Relaxed structures: BaMg2P2O8

The amount of As in BaMg2P2O8 was varied, by putting it in place of one P atom in cells of 52 and 26 atoms. In each cell the atoms and the lattice relaxed.

BaMg2P2O8 (R-3), relaxed in HISS+SOC:
{"group": "R-3", "cell": {"a": 4.826, "c": 23.321}, "sites": [["Ba", "3a", 0, 0, 0], ["Mg", "6c", 0, 0, 0.1701], ["O", "6c", 0, 0, 0.363], ["O", "18f", 0.0113, 0.3071, 0.5505], ["P", "6c", 0, 0, 0.4275]]}

As substituting for P in BaMg2P2O8 (R-3), 12.5% As, relaxed in HSE06:
{"group": "R3", "cell": {"a": 9.73, "c": 23.532}, "sites": [["As", "3a", 0, 0, 0.5741], ["Ba", "3a", 0, 0, 0.9982], ["Ba", "9b", 0.0029, 0.4992, 0.0013], ["Mg", "3a", 0, 0, 0.1692], ["Mg", "3a", 0, 0, 0.8285], ["Mg", "9b", 0.0023, 0.5005, 0.8298], ["Mg", "9b", 0.1678, 0.3363, 0.5032], ["O", "3a", 0, 0, 0.3652], ["O", "3a", 0, 0, 0.6445], ["O", "9b", 0.0054, 0.8525, 0.4516], ["O", "9b", 0.0056, 0.3526, 0.4489], ["O", "9b", 0.0128, 0.8271, 0.7821], ["O", "9b", 0.0171, 0.6784, 0.8833], ["O", "9b", 0.0213, 0.1797, 0.8828], ["O", "9b", 0.1642, 0.482, 0.8826], ["O", "9b", 0.1672, 0.8326, 0.9691], ["O", "9b", 0.1672, 0.8314, 0.6962], ["O", "9b", 0.168, 0.0057, 0.5516], ["O", "9b", 0.1717, 0.6846, 0.7826], ["P", "3a", 0, 0, 0.4295], ["P", "9b", 0.1656, 0.8317, 0.9047], ["P", "9b", 0.1665, 0.8323, 0.7605]]}

As substituting for P in BaMg2P2O8 (R-3), 12.5% As, relaxed in PBEsol:
{"group": "R3", "cell": {"a": 9.748, "c": 22.937}, "sites": [["As", "3a", 0, 0, 0.0763], ["Ba", "3a", 0, 0, 0.4984], ["Ba", "9b", 0.0035, 0.4998, 0.5009], ["Mg", "3a", 0, 0, 0.3276], ["Mg", "3a", 0, 0, 0.6697], ["Mg", "9b", 0.0023, 0.5005, 0.3291], ["Mg", "9b", 0.1679, 0.3364, 0.0039], ["O", "3a", 0, 0, 0.149], ["O", "3a", 0, 0, 0.8614], ["O", "9b", 0.0066, 0.8522, 0.9504], ["O", "9b", 0.0068, 0.3522, 0.9475], ["O", "9b", 0.0113, 0.8259, 0.2807], ["O", "9b", 0.0168, 0.6768, 0.3846], ["O", "9b", 0.021, 0.1782, 0.3841], ["O", "9b", 0.1631, 0.4825, 0.384], ["O", "9b", 0.1673, 0.8327, 0.4731], ["O", "9b", 0.1673, 0.8317, 0.1921], ["O", "9b", 0.1699, 0.4963, 0.7199], ["O", "9b", 0.1729, 0.6842, 0.2811], ["P", "3a", 0, 0, 0.9277], ["P", "9b", 0.1656, 0.8318, 0.4067], ["P", "9b", 0.1665, 0.8324, 0.2584]]}

As substituting for P in BaMg2P2O8 (R-3), 12.5% As, relaxed in r2SCAN:
{"group": "R3", "cell": {"a": 9.738, "c": 23.174}, "sites": [["As", "3a", 0, 0, 0.5754], ["Ba", "3a", 0, 0, 0.9985], ["Ba", "9b", 0.0033, 0.5001, 0.001], ["Mg", "3a", 0, 0, 0.1694], ["Mg", "3a", 0, 0, 0.8282], ["Mg", "9b", 0.0024, 0.5005, 0.8295], ["Mg", "9b", 0.1678, 0.3363, 0.5035], ["O", "3a", 0, 0, 0.3631], ["O", "3a", 0, 0, 0.6469], ["O", "9b", 0.0058, 0.8524, 0.4509], ["O", "9b", 0.0059, 0.3524, 0.4482], ["O", "9b", 0.0124, 0.8268, 0.7814], ["O", "9b", 0.0171, 0.678, 0.884], ["O", "9b", 0.0211, 0.1793, 0.8835], ["O", "9b", 0.1638, 0.4822, 0.8834], ["O", "9b", 0.1672, 0.8327, 0.9713], ["O", "9b", 0.1672, 0.8316, 0.694], ["O", "9b", 0.1688, 0.006, 0.5524], ["O", "9b", 0.1721, 0.6845, 0.7818], ["P", "3a", 0, 0, 0.4285], ["P", "9b", 0.1657, 0.8318, 0.9059], ["P", "9b", 0.1665, 0.8324, 0.7593]]}

As substituting for P in BaMg2P2O8 (R-3), 12.5% As, relaxed in HISS+SOC:
{"group": "R3", "cell": {"a": 9.69, "c": 23.372}, "sites": [["As", "3a", 0, 0, 0.0744], ["Ba", "3a", 0, 0, 0.4982], ["Ba", "9b", 0.0029, 0.4995, 0.5013], ["Mg", "3a", 0, 0, 0.3286], ["Mg", "3a", 0, 0, 0.6692], ["Mg", "9b", 0.0023, 0.5005, 0.3298], ["Mg", "9b", 0.1677, 0.3362, 0.0032], ["O", "3a", 0, 0, 0.1447], ["O", "3a", 0, 0, 0.8649], ["O", "9b", 0.0056, 0.853, 0.9514], ["O", "9b", 0.0058, 0.3531, 0.9488], ["O", "9b", 0.0132, 0.827, 0.282], ["O", "9b", 0.0175, 0.6787, 0.3834], ["O", "9b", 0.0217, 0.1801, 0.3829], ["O", "9b", 0.164, 0.4815, 0.3827], ["O", "9b", 0.1671, 0.8314, 0.1959], ["O", "9b", 0.1671, 0.0057, 0.0515], ["O", "9b", 0.1672, 0.8326, 0.4694], ["O", "9b", 0.1718, 0.685, 0.2825], ["P", "3a", 0, 0, 0.9292], ["P", "9b", 0.1656, 0.8317, 0.405], ["P", "9b", 0.1665, 0.8323, 0.2602]]}

As substituting for P in BaMg2P2O8 (R-3), 25% As, relaxed in HSE06:
26
Lattice="2.4415 4.2289 0 -4.8831 0 0 -2.4415 -1.4096 15.7425" pbc="T T T"
O 0 2.819 0.667
P 0 2.819 2.18
O -3.212 -0.165 2.698
O -0.692 1.529 2.698
O -3.42 2.865 2.698
Mg -2.442 1.41 3.796
Mg -4.883 0 3.937
O -1.676 -0.004 5.075
O -4.048 1.453 5.075
O -1.6 2.779 5.075
As 0 2.819 5.617
O 0 2.819 7.279
Ba -2.442 1.41 7.952
O -4.883 0 8.637
P -4.883 0 10.15
O -3.415 0.049 10.661
O -0.777 1.247 10.661
O -3.133 2.932 10.661
Mg 0 2.819 11.75
Mg -2.442 1.41 11.926
O -1.468 -0.049 13.014
O -4.192 1.296 13.014
O -1.665 2.982 13.014
P -4.883 0 13.526
O -4.883 0 15.038
Ba 0 2.819 15.724

As substituting for P in BaMg2P2O8 (R-3), 25% As, relaxed in PBEsol:
26
Lattice="2.4466 4.2376 0 -4.8932 0 0 -2.4466 -1.4125 15.3265" pbc="T T T"
O 0 2.825 0.556
P 0 2.825 2.076
O -3.232 -0.163 2.599
O -0.69 1.52 2.599
O -3.418 2.88 2.599
Mg -2.447 1.413 3.678
Mg -4.893 0 3.849
O -1.68 0.016 4.983
O -4.039 1.447 4.983
O -1.621 2.774 4.983
As 0 2.825 5.52
O 0 2.825 7.191
Ba -2.447 1.413 7.727
O -4.893 0 8.31
P -4.893 0 9.83
O -3.413 0.06 10.346
O -0.792 1.252 10.346
O -3.135 2.925 10.346
Mg 0 2.825 11.416
Mg -2.447 1.413 11.624
O -1.481 -0.06 12.7
O -4.205 1.313 12.7
O -1.654 2.985 12.7
P -4.893 0 13.214
O -4.893 0 14.734
Ba 0 2.825 15.301

As substituting for P in BaMg2P2O8 (R-3), 25% As, relaxed in r2SCAN:
26
Lattice="2.4439 4.2329 0 -4.8877 0 0 -2.4439 -1.411 15.4875" pbc="T T T"
O 0 2.822 0.606
P 0 2.822 2.119
O -3.219 -0.164 2.641
O -0.692 1.527 2.641
O -3.42 2.87 2.641
Mg -2.444 1.411 3.728
Mg -4.888 0 3.88
O -1.678 0.004 5.016
O -4.046 1.451 5.016
O -1.608 2.778 5.016
As 0 2.822 5.557
O 0 2.822 7.22
Ba -2.444 1.411 7.81
O -4.888 0 8.442
P -4.888 0 9.954
O -3.415 0.052 10.47
O -0.782 1.249 10.47
O -3.135 2.931 10.47
Mg 0 2.822 11.549
Mg -2.444 1.411 11.736
O -1.473 -0.053 12.819
O -4.197 1.302 12.819
O -1.662 2.984 12.819
P -4.888 0 13.333
O -4.888 0 14.846
Ba 0 2.822 15.465

As substituting for P in BaMg2P2O8 (R-3), 25% As, relaxed in HISS+SOC:
26
Lattice="2.4312 4.2109 0 -4.8624 0 0 -2.4312 -1.4036 15.6367" pbc="T T T"
O 0 2.807 0.654
P 0 2.807 2.158
O -3.198 -0.168 2.676
O -0.687 1.525 2.676
O -3.409 2.854 2.676
Mg -2.431 1.404 3.77
Mg -4.862 0 3.909
O -1.673 -0.01 5.041
O -4.035 1.454 5.041
O -1.586 2.767 5.041
As 0 2.807 5.584
O 0 2.807 7.233
Ba -2.431 1.404 7.901
O -4.862 0 8.574
P -4.862 0 10.077
O -3.404 0.05 10.589
O -0.773 1.238 10.589
O -3.117 2.923 10.589
Mg 0 2.807 11.673
Mg -2.431 1.404 11.848
O -1.458 -0.05 12.931
O -4.177 1.288 12.931
O -1.659 2.973 12.931
P -4.862 0 13.443
O -4.862 0 14.946
Ba 0 2.807 15.62
